Relaxed structures: InGa2TeSe2

One point defect at a time was put into InGa2TeSe2: In vacancy (next to 1 Ga and 3 Se); Te vacancy (next to 3 Ga). The perfect cell has 36 atoms. Its lattice was held, and the atoms relaxed.

InGa2TeSe2 (P1), relaxed in r2SCAN+rVV10:
36
Lattice="2.3133 -3.9394 -8.382 10.2469 1.9661 -0.0411 -2.3091 -7.8792 8.3834" pbc="T T T"
Ga 2.285 -3.939 -6.923
Se 10.246 -1.972 -6.015
Se 7.011 -3.941 -5.922
Se 3.384 -5.909 -5.849
Te 1.132 -5.91 -2.74
Te 1.13 -1.97 -2.741
Te 4.637 -7.881 -2.606
Te 4.636 -3.941 -2.606
Se 7.872 -5.912 -2.336
Se 7.871 -1.972 -2.337
Ga 3.388 -9.85 -1.396
Ga 3.387 -5.911 -1.396
Ga 3.386 -1.971 -1.397
Ga 6.868 -7.881 -1.204
In 10.235 -5.913 -1.172
Ga 6.866 -3.942 -1.204
In 10.234 -1.974 -1.172
Ga 6.865 -0.002 -1.205
In 3.428 -9.851 1.215
Ga 6.857 -7.881 1.245
In 3.426 -5.911 1.214
Ga 6.855 -3.942 1.244
In 3.425 -1.972 1.214
Ga 6.854 -0.002 1.244
Ga -0.025 -7.879 1.46
Ga -0.026 -3.94 1.46
Se 7.936 -5.912 2.368
Se 7.935 -1.972 2.368
Se 1.073 -9.849 2.534
Se 4.701 -7.881 2.461
Se 1.072 -5.909 2.534
Se 4.699 -3.941 2.461
Te -1.18 -5.91 5.642
Te 2.325 -7.881 5.777
Se 5.56 -5.912 6.046
In 7.923 -5.913 7.211

A neutral In vacancy (next to 1 Ga and 3 Se) in InGa2TeSe2 (P1), 36-atom cell, relaxed in r2SCAN+D3(BJ):
35
Lattice="2.317 -3.9391 -8.394 10.2542 1.9657 -0.0435 -2.3127 -7.8776 8.3948" pbc="T T T"
Ga 2.285 -3.848 -6.828
Se 10.239 -1.984 -6.029
Se 3.395 -5.863 -5.855
Se 6.97 -3.814 -5.91
Te 4.762 -7.686 -2.733
Te 1.128 -5.917 -2.69
Te 1.136 -1.975 -2.698
Te 4.625 -3.945 -2.499
Se 7.913 -5.92 -2.213
Se 7.893 -1.965 -2.24
Ga 3.353 -5.93 -1.306
Ga 3.373 -1.933 -1.325
Ga 6.89 -7.922 -1.114
Ga 6.884 -3.942 -1.137
In 10.265 -1.981 -1.107
Ga 6.857 0.031 -1.13
In 10.301 -5.888 -1.045
In 3.567 -6.048 1.314
Ga 6.865 -3.933 1.314
In 3.494 -1.807 1.296
Ga 6.708 0.027 1.337
Ga 6.739 -7.909 1.35
Ga -0.032 -3.883 1.541
Ga -0.028 -8.021 1.612
Se 4.653 -8.047 2.438
Se 7.919 -5.922 2.382
Se 4.687 -3.919 2.439
Se 7.943 -1.944 2.375
Se 1.121 -9.878 2.55
Se 1.09 -5.918 2.596
Ga 1.105 -5.916 5.303
Te -1.459 -5.896 5.535
Te 2.455 -8.088 5.6
Se 5.582 -5.915 6.124
In 7.966 -5.935 7.304

A neutral In vacancy (next to 1 Ga and 3 Se) in InGa2TeSe2 (P1), 36-atom cell, relaxed in rVV10:
35
Lattice="2.3694 -4.0385 -8.3036 10.505 2.0175 -0.0389 -2.368 -8.074 8.3025" pbc="T T T"
Ga 9.251 -4.003 -6.927
Ga 2.333 -3.953 -6.711
Se 10.49 -2.03 -5.858
Se 7.128 -3.878 -5.785
Se 3.47 -6.017 -5.716
Te 4.881 -7.869 -2.743
Te 1.167 -6.069 -2.717
Te 1.183 -2.016 -2.748
Te 4.735 -4.034 -2.558
Se 8.094 -6.067 -2.294
Se 8.069 -2.008 -2.318
Ga 3.447 -6.054 -1.303
Ga 3.456 -1.995 -1.313
Ga 7.052 -4.04 -1.185
In 10.489 -2.012 -1.171
Ga 7.079 -8.121 -1.127
In 10.514 -6.025 -1.072
Ga 7.036 0.042 -1.14
Ga 7.037 -4.033 1.32
Ga 6.909 -8.113 1.385
In 3.664 -6.189 1.361
In 3.586 -1.859 1.358
Ga -0.052 -3.963 1.521
Ga -0.048 -8.235 1.618
Se 4.751 -8.284 2.448
Se 8.103 -6.075 2.442
Se 8.132 -1.993 2.425
Se 1.185 -10.128 2.532
Se 4.823 -4.017 2.512
Se 1.109 -6.065 2.56
Ga 1.139 -6.058 5.314
Te -1.488 -6.05 5.446
Te 2.512 -8.292 5.5
Se 5.718 -6.061 5.962
In 8.136 -6.107 7.198

A neutral In vacancy (next to 1 Ga and 3 Se) in InGa2TeSe2 (P1), 36-atom cell, relaxed in r2SCAN+rVV10:
35
Lattice="2.3133 -3.9394 -8.382 10.2469 1.9661 -0.0411 -2.3091 -7.8792 8.3834" pbc="T T T"
Ga 2.282 -3.85 -6.812
Se 10.229 -1.983 -6.009
Se 6.958 -3.811 -5.898
Se 3.391 -5.866 -5.835
Te 4.759 -7.685 -2.731
Te 1.126 -5.918 -2.695
Te 1.135 -1.976 -2.703
Te 4.622 -3.944 -2.505
Se 7.91 -5.92 -2.216
Se 7.889 -1.965 -2.244
Ga 3.35 -5.927 -1.306
Ga 3.369 -1.936 -1.324
Ga 6.889 -7.922 -1.113
Ga 6.879 -3.942 -1.138
In 10.26 -1.981 -1.105
Ga 6.854 0.031 -1.129
In 10.294 -5.888 -1.041
In 3.563 -6.045 1.315
Ga 6.86 -3.934 1.314
In 3.49 -1.811 1.299
Ga 6.703 0.028 1.338
Ga 6.735 -7.91 1.352
Ga -0.033 -3.884 1.541
Ga -0.027 -8.023 1.614
Se 4.646 -8.05 2.436
Se 7.912 -5.924 2.389
Se 4.683 -3.919 2.447
Se 7.934 -1.944 2.382
Se 1.126 -9.881 2.553
Se 1.089 -5.919 2.596
Ga 1.105 -5.917 5.299
Te -1.459 -5.898 5.523
Te 2.456 -8.091 5.588
Se 5.582 -5.916 6.109
In 7.963 -5.939 7.297

A neutral Te vacancy (next to 3 Ga) in InGa2TeSe2 (P1), 36-atom cell, relaxed in r2SCAN+D3(BJ):
35
Lattice="2.317 -3.9391 -8.394 10.2542 1.9657 -0.0435 -2.3127 -7.8776 8.3948" pbc="T T T"
Ga 2.27 -3.947 -6.972
Se 6.964 -3.951 -6.003
Se 10.242 -1.982 -6.046
Se 3.373 -5.911 -5.905
Te 1.277 -5.846 -2.699
Te 1.213 -2.04 -2.701
Te 4.615 -7.656 -2.534
Se 7.847 -5.826 -2.306
Se 7.743 -2.061 -2.34
Ga 3.382 -9.827 -1.47
Ga 3.587 -5.302 -1.419
Ga 3.539 -2.551 -1.432
Ga 6.875 -7.885 -1.228
In 10.309 -5.857 -1.182
In 10.165 -2.001 -1.202
Ga 6.808 -0.018 -1.217
Ga 6.973 -3.956 -1.026
In 3.405 -9.843 1.146
Ga 6.861 -7.896 1.219
In 3.454 -5.818 1.185
In 3.439 -2.059 1.176
Ga 6.829 -0.002 1.232
Ga -0.059 -3.944 1.446
Ga 6.773 -3.942 1.434
Ga -0.015 -7.865 1.459
Se 4.682 -7.866 2.381
Se 7.951 -5.935 2.366
Se 7.921 -1.95 2.39
Se 1.067 -9.862 2.498
Se 1.074 -5.891 2.519
Se 4.691 -3.935 2.655
Te -1.225 -5.892 5.617
Te 2.248 -8.078 5.848
Se 5.541 -5.949 6.034
In 7.943 -5.941 7.182

A neutral Te vacancy (next to 3 Ga) in InGa2TeSe2 (P1), 36-atom cell, relaxed in rVV10:
35
Lattice="2.3694 -4.0385 -8.3036 10.505 2.0175 -0.0389 -2.368 -8.074 8.3025" pbc="T T T"
Ga 2.313 -4.051 -6.861
Se 10.48 -2.033 -5.907
Se 3.451 -6.059 -5.776
Se 7.133 -4.049 -5.843
Te 1.31 -5.999 -2.735
Te 1.244 -2.085 -2.749
Te 4.724 -7.86 -2.598
Se 8.037 -5.975 -2.364
Se 7.926 -2.109 -2.4
Ga 3.478 -10.074 -1.484
Ga 3.704 -5.436 -1.457
Ga 3.641 -2.587 -1.466
Ga 7.034 -8.082 -1.264
Ga 6.967 -0.015 -1.252
In 10.542 -5.999 -1.202
In 10.401 -2.046 -1.245
Ga 7.137 -4.057 -1.047
In 3.5 -10.091 1.188
Ga 7.02 -8.096 1.239
In 3.544 -5.972 1.214
In 3.53 -2.1 1.212
Ga 6.987 0.002 1.252
Ga -0.024 -8.06 1.486
Ga -0.066 -4.043 1.454
Ga 6.939 -4.04 1.475
Se 4.799 -8.066 2.446
Se 8.137 -6.086 2.421
Se 8.112 -1.994 2.437
Se 1.092 -10.115 2.535
Se 1.099 -6.036 2.56
Se 4.808 -4.031 2.713
Te -1.246 -6.037 5.503
Te 2.305 -8.263 5.685
Se 5.679 -6.098 5.885
In 8.126 -6.09 7.064

A neutral Te vacancy (next to 3 Ga) in InGa2TeSe2 (P1), 36-atom cell, relaxed in r2SCAN+rVV10:
35
Lattice="2.3133 -3.9394 -8.382 10.2469 1.9661 -0.0411 -2.3091 -7.8792 8.3834" pbc="T T T"
Ga 2.266 -3.948 -6.956
Se 6.954 -3.95 -5.989
Se 10.231 -1.983 -6.028
Se 3.37 -5.911 -5.888
Te 1.278 -5.847 -2.699
Te 1.212 -2.04 -2.702
Te 4.613 -7.66 -2.537
Se 7.844 -5.828 -2.307
Se 7.739 -2.062 -2.342
Ga 3.377 -9.828 -1.471
Ga 3.592 -5.302 -1.421
Ga 3.54 -2.545 -1.433
Ga 6.874 -7.889 -1.229
In 10.304 -5.858 -1.176
In 10.158 -2.002 -1.197
Ga 6.805 -0.017 -1.218
Ga 6.96 -3.958 -1.029
In 3.401 -9.844 1.145
Ga 6.856 -7.898 1.22
In 3.45 -5.82 1.184
In 3.436 -2.059 1.177
Ga 6.824 -0.002 1.232
Ga -0.06 -3.946 1.45
Ga 6.766 -3.943 1.432
Ga -0.015 -7.867 1.464
Se 4.677 -7.869 2.385
Se 7.942 -5.936 2.371
Se 7.912 -1.95 2.395
Se 1.066 -9.864 2.505
Se 1.074 -5.893 2.525
Se 4.684 -3.935 2.657
Te -1.226 -5.893 5.602
Te 2.248 -8.075 5.832
Se 5.544 -5.952 6.019
In 7.943 -5.941 7.176
